Relaxed structures: Mn3Ge

Films of Mn3Ge with (111) faces were cut to different thicknesses. Each has the bulk's composition, and bare surfaces. The in-plane lattice was held at the bulk's, and all atoms relaxed.

The (111) surface of Mn3Ge (Pm-3m), 10.4 Å film, spin-polarized, relaxed in PBEsol (Quantum ESPRESSO):
20
Lattice="5.0813 0 0 -2.5406 4.4005 0 0 0 21.2998" pbc="T T F"
Ge 2.541 1.467 6.341
Mn 0 1.458 6.595
Mn -1.278 3.672 6.595
Mn 1.278 3.672 6.595
Mn 1.286 0.743 8.555
Mn 3.795 0.743 8.555
Ge 0 2.934 8.633
Mn 2.541 2.915 8.555
Ge 0 0 10.65
Mn 2.541 0 10.65
Mn -1.27 2.2 10.65
Mn 1.27 2.2 10.65
Mn 0 1.485 12.744
Ge 2.541 1.467 12.667
Mn -1.254 3.658 12.744
Mn 1.254 3.658 12.744
Mn 1.262 0.729 14.704
Mn 3.819 0.729 14.704
Mn 2.541 2.943 14.704
Ge 0 2.934 14.959
